Relaxed structures: Pu4SeS3

Biaxial strain was applied to Pu4SeS3 in the (001) plane. Positive strain is tensile. The atoms and the rest of the lattice relaxed, so that the only stress is the imposed one.

Pu4SeS3 (Pm-3m), spin-polarized, relaxed in LDA (our DFT code):
{"group": "Pm-3m", "cell": {"a": 5.512}, "sites": [["Pu", "1b", 0.5, 0.5, 0.5], ["Pu", "3d", 0, 0, 0.5], ["S", "3c", 0, 0.5, 0.5], ["Se", "1a", 0, 0, 0]]}

Pu4SeS3 (Pm-3m), spin-polarized, relaxed in r2SCAN (VASP):
{"group": "Pm-3m", "cell": {"a": 5.725}, "sites": [["Pu", "1b", 0.5, 0.5, 0.5], ["Pu", "3d", 0, 0, 0.5], ["S", "3c", 0, 0.5, 0.5], ["Se", "1a", 0, 0, 0]]}

Pu4SeS3 (Pm-3m), +0.8% biaxial strain in the (001) plane, spin-polarized, relaxed in PBEsol (our DFT code):
{"group": "P4/mmm", "cell": {"a": 5.623, "c": 5.576}, "sites": [["Pu", "1a", 0, 0, 0], ["Pu", "1c", 0.5, 0.5, 0], ["Pu", "2e", 0, 0.5, 0.5], ["S", "1d", 0.5, 0.5, 0.5], ["S", "2f", 0, 0.5, 0], ["Se", "1b", 0, 0, 0.5]]}

Pu4SeS3 (Pm-3m), +0.8% biaxial strain in the (001) plane, spin-polarized, relaxed in LDA (our DFT code):
{"group": "P4/mmm", "cell": {"a": 5.556, "c": 5.509}, "sites": [["Pu", "1a", 0, 0, 0], ["Pu", "1c", 0.5, 0.5, 0], ["Pu", "2e", 0, 0.5, 0.5], ["S", "1d", 0.5, 0.5, 0.5], ["S", "2f", 0, 0.5, 0], ["Se", "1b", 0, 0, 0.5]]}

Pu4SeS3 (Pm-3m), +0.8% biaxial strain in the (001) plane, spin-polarized, relaxed in r2SCAN (VASP):
{"group": "P4/mmm", "cell": {"a": 5.744, "c": 5.708}, "sites": [["Pu", "1a", 0, 0, 0], ["Pu", "1c", 0.5, 0.5, 0], ["Pu", "2e", 0, 0.5, 0.5], ["S", "1d", 0.5, 0.5, 0.5], ["S", "2f", 0, 0.5, 0], ["Se", "1b", 0, 0, 0.5]]}

Pu4SeS3 (Pm-3m), +1.6% biaxial strain in the (001) plane, spin-polarized, relaxed in PBEsol (our DFT code):
{"group": "P4/mmm", "cell": {"a": 5.668, "c": 5.574}, "sites": [["Pu", "1a", 0, 0, 0], ["Pu", "1c", 0.5, 0.5, 0], ["Pu", "2e", 0, 0.5, 0.5], ["S", "1d", 0.5, 0.5, 0.5], ["S", "2f", 0, 0.5, 0], ["Se", "1b", 0, 0, 0.5]]}

Pu4SeS3 (Pm-3m), +1.6% biaxial strain in the (001) plane, spin-polarized, relaxed in LDA (our DFT code):
{"group": "P4/mmm", "cell": {"a": 5.6, "c": 5.506}, "sites": [["Pu", "1a", 0, 0, 0], ["Pu", "1c", 0.5, 0.5, 0], ["Pu", "2e", 0, 0.5, 0.5], ["S", "1d", 0.5, 0.5, 0.5], ["S", "2f", 0, 0.5, 0], ["Se", "1b", 0, 0, 0.5]]}

Pu4SeS3 (Pm-3m), +1.6% biaxial strain in the (001) plane, spin-polarized, relaxed in r2SCAN (VASP):
{"group": "P4/mmm", "cell": {"a": 5.789, "c": 5.704}, "sites": [["Pu", "1a", 0, 0, 0], ["Pu", "1c", 0.5, 0.5, 0], ["Pu", "2e", 0, 0.5, 0.5], ["S", "1d", 0.5, 0.5, 0.5], ["S", "2f", 0, 0.5, 0], ["Se", "1b", 0, 0, 0.5]]}

Pu4SeS3 (Pm-3m), +2.4% biaxial strain in the (001) plane, spin-polarized, relaxed in PBEsol (our DFT code):
{"group": "P4/mmm", "cell": {"a": 5.712, "c": 5.571}, "sites": [["Pu", "1a", 0, 0, 0], ["Pu", "1c", 0.5, 0.5, 0], ["Pu", "2e", 0, 0.5, 0.5], ["S", "1d", 0.5, 0.5, 0.5], ["S", "2f", 0, 0.5, 0], ["Se", "1b", 0, 0, 0.5]]}

Pu4SeS3 (Pm-3m), +2.4% biaxial strain in the (001) plane, spin-polarized, relaxed in LDA (our DFT code):
{"group": "P4/mmm", "cell": {"a": 5.644, "c": 5.504}, "sites": [["Pu", "1a", 0, 0, 0], ["Pu", "1c", 0.5, 0.5, 0], ["Pu", "2e", 0, 0.5, 0.5], ["S", "1d", 0.5, 0.5, 0.5], ["S", "2f", 0, 0.5, 0], ["Se", "1b", 0, 0, 0.5]]}

Pu4SeS3 (Pm-3m), +2.4% biaxial strain in the (001) plane, spin-polarized, relaxed in r2SCAN (VASP):
{"group": "P4/mmm", "cell": {"a": 5.835, "c": 5.699}, "sites": [["Pu", "1a", 0, 0, 0], ["Pu", "1c", 0.5, 0.5, 0], ["Pu", "2e", 0, 0.5, 0.5], ["S", "1d", 0.5, 0.5, 0.5], ["S", "2f", 0, 0.5, 0], ["Se", "1b", 0, 0, 0.5]]}

Pu4SeS3 (Pm-3m), +2.4% biaxial strain in the (001) plane, other dimensions held, spin-polarized, relaxed in PBEsol (our DFT code):
{"group": "P4/mmm", "cell": {"a": 5.712, "c": 5.579}, "sites": [["Pu", "1a", 0, 0, 0], ["Pu", "1c", 0.5, 0.5, 0], ["Pu", "2e", 0, 0.5, 0.5], ["S", "1d", 0.5, 0.5, 0.5], ["S", "2f", 0, 0.5, 0], ["Se", "1b", 0, 0, 0.5]]}

Pu4SeS3 (Pm-3m), +2.4% biaxial strain in the (001) plane, other dimensions held, spin-polarized, relaxed in LDA (our DFT code):
{"group": "P4/mmm", "cell": {"a": 5.644, "c": 5.512}, "sites": [["Pu", "1a", 0, 0, 0], ["Pu", "1c", 0.5, 0.5, 0], ["Pu", "2e", 0, 0.5, 0.5], ["S", "1d", 0.5, 0.5, 0.5], ["S", "2f", 0, 0.5, 0], ["Se", "1b", 0, 0, 0.5]]}

Pu4SeS3 (Pm-3m), +2.4% biaxial strain in the (001) plane, other dimensions held, spin-polarized, relaxed in r2SCAN (VASP):
{"group": "P4/mmm", "cell": {"a": 5.835, "c": 5.698}, "sites": [["Pu", "1a", 0, 0, 0], ["Pu", "1c", 0.5, 0.5, 0], ["Pu", "2e", 0, 0.5, 0.5], ["S", "1d", 0.5, 0.5, 0.5], ["S", "2f", 0, 0.5, 0], ["Se", "1b", 0, 0, 0.5]]}
